Relaxed structures: Fe7Co

In Fe7Co, every Fe atom was replaced by Mn, Mo, Ru or W. Each began in the structure of Fe7Co, and the atoms and the lattice relaxed within its symmetry.

Fe7Co (Cmmm), spin-polarized, relaxed in r2SCAN (our DFT code):
{"group": "Cmmm", "cell": {"a": 5.727, "b": 8.01, "c": 4.035}, "sites": [["Co", "2d", 0, 0, 0.5], ["Fe", "2c", 0, 0.5, 0.5], ["Fe", "4f", 0.25, 0.25, 0.5], ["Fe", "4g", 0.2457, 0, 0], ["Fe", "4i", 0, 0.2538, 0]]}

W7Co (Cmmm), spin-polarized, relaxed in r2SCAN (our DFT code):
{"group": "Cmmm", "cell": {"a": 6.282, "b": 8.862, "c": 4.435}, "sites": [["Co", "2d", 0, 0, 0.5], ["W", "2c", 0, 0.5, 0.5], ["W", "4f", 0.25, 0.25, 0.5], ["W", "4g", 0.2486, 0, 0], ["W", "4i", 0, 0.2463, 0]]}

Ru7Co (Cmmm), held on the lattice of Fe7Co, spin-polarized, relaxed in PBEsol (VASP):
{"group": "Cmmm", "cell": {"a": 5.59, "b": 7.916, "c": 3.956}, "sites": [["Co", "2d", 0, 0, 0.5], ["Ru", "2c", 0, 0.5, 0.5], ["Ru", "4f", 0.25, 0.25, 0.5], ["Ru", "4g", 0.2089, 0, 0], ["Ru", "4i", 0, 0.2818, 0]]}
